Ti3Mo3Al2 (Pmm2)

This crystal was derived from W3Mo3Al2 (Pmm2) by replacing W by Ti.

Method
Structure relaxed by r2SCAN in our DFT code. Also run on that structure: the hybrid HSE06 (our DFT code). Relaxed separately: PBEsol (our DFT code).

Computing times, on virtual CPUs of a shared AMD EPYC server
Method | k-points | One run
r2SCAN (our DFT code) | 7×7×7 | 74 s on 1 CPU
PBEsol (our DFT code) | 7×7×7 | 52 s on 1 CPU
TM (VASP) | 7×7×7 | not given
r2SCAN+D3(BJ)+SOC (our DFT code) | 7×7×7 | 1.8 min on 2 CPUs
HSE06 (our DFT code) | 6×6×6 | 1.7 min on 4 CPUs
One run is the wall time to compute the 8-atom cell from scratch, at fixed geometry with those k-points, plus any analysis of its bands, orbitals and charges, which differs between methods.

HSE06 tends to make a metal's bands too wide and its moments too large, so a GGA is often nearer to measurement. The density of states is a broadened average over interpolated bands, and can be 20% or more from the value at the Fermi level itself.

Properties
Property | Method and value
Formation energy (eV/atom) | r2SCAN gives −0.252, PBEsol gives −0.238
Volume per atom (Å³) | r2SCAN gives 15.67, PBEsol gives 15.34
Bulk modulus (GPa) | PBEsol gives 170
Density of states at E_F (states/eV per atom) | r2SCAN gives 1.28, HSE06 gives 0.95, PBEsol gives 1.33
Shear modulus (GPa) | PBEsol gives 44
Debye temperature from elasticity (K) | PBEsol gives 352

It has no band gap in r2SCAN, and the states at the Fermi level are mainly Ti d and Mo d. It has none in HSE06 either. The machine-learned potential MACE-MPA-0 disagrees on the shear modulus, giving 85 GPa.

Stability
At 0 K, PBEsol finds no imaginary vibration in a supercell of 144 atoms.

Structure
The crystal is orthorhombic (Pmm2). Its primitive cell in JSON:
{"lattice_angstrom": [[5.0085, 0.0, 0.0], [0.0, 5.051, 0.0], [0.0, 0.0, 4.9564]], "species": ["Al", "Al", "Mo", "Mo", "Mo", "Ti", "Ti", "Ti"], "fractional": [[0.0, 0.5, 0.2489], [0.5, 0.0, 0.7512], [0.0, 0.0, 0.4998], [0.2585, 0.5, 0.742], [0.7415, 0.5, 0.742], [0.0, 0.0, 0.9994], [0.5, 0.251, 0.257], [0.5, 0.749, 0.257]]}